Computed properties of HfNi3Si4 (Pm)

The starting structure is that of NiSi (Pnma), with 1/4 of the Ni replaced by Hf in one ordered arrangement.

VASP relaxed the cell in r2SCAN, with PBE PAW potentials (Si, Ni, Hf_pv), a 450 eV cutoff, Gaussian smearing of 0.1 eV. That geometry also served for the hybrid HSE06 (VASP). A copy was also relaxed with PBEsol (VASP).

Computing times, on virtual CPUs of a shared Intel Xeon server
Method | k-points | One run
r2SCAN (VASP) | 8×11×6 | 3 min on 6 CPUs
PBEsol (VASP) | 8×11×6 | 2.8 min on 2 CPUs
MS2 (VASP) | 8×11×6 | 6.5 min on 4 CPUs
r2SCAN-L (VASP) | 8×11×6 | 2.5 min on 4 CPUs
HSE06 (VASP) | 6×10×6 | 19 min on 16 CPUs
One run is the wall time to compute the 8-atom cell from scratch, at fixed geometry with those k-points, plus any analysis of its bands, orbitals and charges, which differs between methods. HSE06 (VASP) takes its exact exchange from every second k-point along each axis.

The properties listed below are for a state with no moment on Ni. HSE06 tends to make a metal's bands too wide and its moments too large, so a GGA is often nearer to measurement. The density of states is a broadened average over interpolated bands, and can be 20% or more from the value at the Fermi level itself.

The crystal is monoclinic (Pm). Its primitive cell in JSON:
{"lattice_angstrom": [[-1.2683, 4.7976, 0.0], [0.0, 0.0, -3.4833], [-6.492, -0.0009, 0.0]], "species": ["Si", "Si", "Si", "Si", "Ni", "Ni", "Ni", "Hf"], "fractional": [[0.7923, 0.5, 0.6169], [0.2045, 0.0, 0.4322], [0.2758, 0.5, 0.7019], [0.642, 0.0, 0.1237], [0.4736, 0.0, 0.8304], [0.5393, 0.5, 0.3599], [0.9735, 0.0, 0.7936], [0.0989, 0.5, 0.1414]]}

Property | r2SCAN | HSE06 | PBEsol
Formation energy (eV/atom) | −0.421 | n/a | −0.511
Volume per atom (Å³) | 13.56 | n/a | 13.48
Density of states at E_F (states/eV per atom) | 0.37 | 0.26 | 0.39

It has no band gap in r2SCAN. It has none in HSE06 either. The tight-binding model GFN1-xTB has no result, as it relaxes the parent to another structure.

At 0 K, the machine-learned potential PET-OMat-S finds no imaginary vibration in a supercell of 64 atoms.